Relaxed structures: MnCo2Al

In MnCo2Al, every Al atom was replaced by Zn or In. Each began in the structure of MnCo2Al, and the atoms and the lattice relaxed within its symmetry.

MnCo2Al (Fm-3m), spin-polarized, relaxed in optB88-vdW (VASP):
{"group": "Fm-3m", "cell": {"a": 5.678}, "sites": [["Al", "4b", 0, 0, 0.5], ["Co", "8c", 0.25, 0.25, 0.25], ["Mn", "4a", 0, 0, 0]]}

MnCo2Al (Fm-3m), spin-polarized, relaxed in OFR2 (VASP):
{"group": "Fm-3m", "cell": {"a": 5.625}, "sites": [["Al", "4b", 0, 0, 0.5], ["Co", "8c", 0.25, 0.25, 0.25], ["Mn", "4a", 0, 0, 0]]}

MnCo2Al (Fm-3m), spin-polarized, relaxed in HSE12 (our DFT code) (doubtful):
{"group": "Fm-3m", "cell": {"a": 6.04}, "sites": [["Al", "4b", 0, 0, 0.5], ["Co", "8c", 0.25, 0.25, 0.25], ["Mn", "4a", 0, 0, 0]]}

MnCo2Al (Fm-3m), spin-polarized, relaxed in HSE06 (our DFT code) (doubtful):
{"group": "Fm-3m", "cell": {"a": 5.99}, "sites": [["Al", "4b", 0, 0, 0.5], ["Co", "8c", 0.25, 0.25, 0.25], ["Mn", "4a", 0, 0, 0]]}

MnCo2Zn (Fm-3m), spin-polarized, relaxed in OFR2 (VASP):
{"group": "Fm-3m", "cell": {"a": 5.606}, "sites": [["Co", "8c", 0.25, 0.25, 0.25], ["Mn", "4a", 0, 0, 0], ["Zn", "4b", 0, 0, 0.5]]}

MnCo2Zn (Fm-3m), spin-polarized, relaxed in HSE06 (our DFT code) (doubtful):
{"group": "Fm-3m", "cell": {"a": 6.015}, "sites": [["Co", "8c", 0.25, 0.25, 0.25], ["Mn", "4a", 0, 0, 0], ["Zn", "4b", 0, 0, 0.5]]}

MnCo2In (Fm-3m), spin-polarized, relaxed in optB88-vdW (VASP):
{"group": "Fm-3m", "cell": {"a": 5.959}, "sites": [["Co", "8c", 0.25, 0.25, 0.25], ["In", "4b", 0, 0, 0.5], ["Mn", "4a", 0, 0, 0]]}

MnCo2In (Fm-3m), spin-polarized, relaxed in HSE12 (our DFT code) (doubtful):
{"group": "Fm-3m", "cell": {"a": 6.32}, "sites": [["Co", "8c", 0.25, 0.25, 0.25], ["In", "4b", 0, 0, 0.5], ["Mn", "4a", 0, 0, 0]]}

MnCo2In (Fm-3m), spin-polarized, relaxed in HSE06 (our DFT code) (doubtful):
{"group": "Fm-3m", "cell": {"a": 6.278}, "sites": [["Co", "8c", 0.25, 0.25, 0.25], ["In", "4b", 0, 0, 0.5], ["Mn", "4a", 0, 0, 0]]}

MnCo2In (Fm-3m), held on the lattice of MnCo2Al, spin-polarized, relaxed in r2SCAN (our DFT code):
{"group": "Fm-3m", "cell": {"a": 5.661}, "sites": [["Co", "8c", 0.25, 0.25, 0.25], ["In", "4b", 0, 0, 0.5], ["Mn", "4a", 0, 0, 0]]}

MnCo2In (Fm-3m), held on the lattice of MnCo2Al, spin-polarized, relaxed in PBEsol (our DFT code):
{"group": "Fm-3m", "cell": {"a": 5.625}, "sites": [["Co", "8c", 0.25, 0.25, 0.25], ["In", "4b", 0, 0, 0.5], ["Mn", "4a", 0, 0, 0]]}

MnCo2In (Fm-3m), held on the lattice of MnCo2Al, spin-polarized, relaxed in OFR2 (VASP):
{"group": "Fm-3m", "cell": {"a": 5.625}, "sites": [["Co", "8c", 0.25, 0.25, 0.25], ["In", "4b", 0, 0, 0.5], ["Mn", "4a", 0, 0, 0]]}

MnCo2In (Fm-3m), held on the lattice of MnCo2Al, spin-polarized, relaxed in HSE06 (our DFT code) (doubtful):
{"group": "Fm-3m", "cell": {"a": 5.992}, "sites": [["Co", "8c", 0.25, 0.25, 0.25], ["In", "4b", 0, 0, 0.5], ["Mn", "4a", 0, 0, 0]]}
